Relaxed structures: MnS

A uniaxial stress strained MnS along [001]. Positive strain is tensile. The atoms and the rest of the lattice relaxed, so that the only stress is the imposed one.

MnS (Cmc21), -1% uniaxial strain along [001], spin-polarized, relaxed in PBEsol (VASP):
{"group": "Cmc2_1", "cell": {"a": 3.825, "b": 6.457, "c": 6.258}, "sites": [["Mn", "4a", 0, 0.3288, 0.0019], ["S", "4a", 0, 0.335, 0.3731]]}

MnS (Cmc21), -0.5% uniaxial strain along [001], spin-polarized, relaxed in PBEsol (VASP):
{"group": "Cmc2_1", "cell": {"a": 3.821, "b": 6.436, "c": 6.289}, "sites": [["Mn", "4a", 0, 0.3297, 0.0027], ["S", "4a", 0, 0.3338, 0.3723]]}

MnS (Cmc21), +0.5% uniaxial strain along [001], spin-polarized, relaxed in PBEsol (VASP):
{"group": "Cmc2_1", "cell": {"a": 3.809, "b": 6.4, "c": 6.353}, "sites": [["Mn", "4a", 0, 0.3309, 0.4959], ["S", "4a", 0, 0.3323, 0.1291]]}

MnS (Cmc21), +1% uniaxial strain along [001], spin-polarized, relaxed in PBEsol (VASP):
{"group": "Cmc2_1", "cell": {"a": 3.805, "b": 6.38, "c": 6.384}, "sites": [["Mn", "4a", 0, 0.3317, 0.0048], ["S", "4a", 0, 0.3313, 0.3702]]}

MnS (Cmc21), +1% uniaxial strain along [001], other dimensions held, spin-polarized, relaxed in PBEsol (VASP):
{"group": "Cmc2_1", "cell": {"a": 3.815, "b": 6.419, "c": 6.384}, "sites": [["Mn", "4a", 0, 0.3315, 0.0043], ["S", "4a", 0, 0.3321, 0.3707]]}
